Relaxed structures: Ba2MnWO6

In Ba2MnWO6, one W atom in 4 was replaced by Mo or Ta. All runs used one cell of 40 atoms, in which the atoms and the lattice relaxed.

Mo substituting for W in Ba2MnWO6 (I4/mmm), 1 in 4, spin-polarized, not the ground state, relaxed in PBEsol:
{"group": "I4/mmm", "cell": {"a": 8.143, "c": 16.028}, "sites": [["Ba", "16m", 0.2488, 0.2488, 0.3756], ["Mn", "4c", 0, 0.5, 0], ["Mn", "4e", 0, 0, 0.2508], ["Mo", "2b", 0, 0, 0.5], ["O", "4e", 0, 0, 0.1206], ["O", "4e", 0, 0, 0.3781], ["O", "8g", 0, 0.5, 0.1292], ["O", "8i", 0, 0.2368, 0], ["O", "8j", 0, 0.2385, 0.5], ["O", "16n", 0, 0.2632, 0.2494], ["W", "2a", 0, 0, 0], ["W", "4d", 0, 0.5, 0.25]]}

Ta substituting for W in Ba2MnWO6 (I4/mmm), 1 in 4, spin-polarized, not the ground state, relaxed in PBEsol:
{"group": "I4/mmm", "cell": {"a": 8.147, "c": 16.123}, "sites": [["Ba", "16m", 0.2491, 0.2491, 0.3756], ["Mn", "4c", 0, 0.5, 0], ["Mn", "4e", 0, 0, 0.2503], ["O", "4e", 0, 0, 0.1201], ["O", "4e", 0, 0, 0.3767], ["O", "8g", 0, 0.5, 0.1303], ["O", "8i", 0, 0.2359, 0], ["O", "8j", 0, 0.2455, 0.5], ["O", "16n", 0, 0.2636, 0.249], ["Ta", "2b", 0, 0, 0.5], ["W", "2a", 0, 0, 0], ["W", "4d", 0, 0.5, 0.25]]}
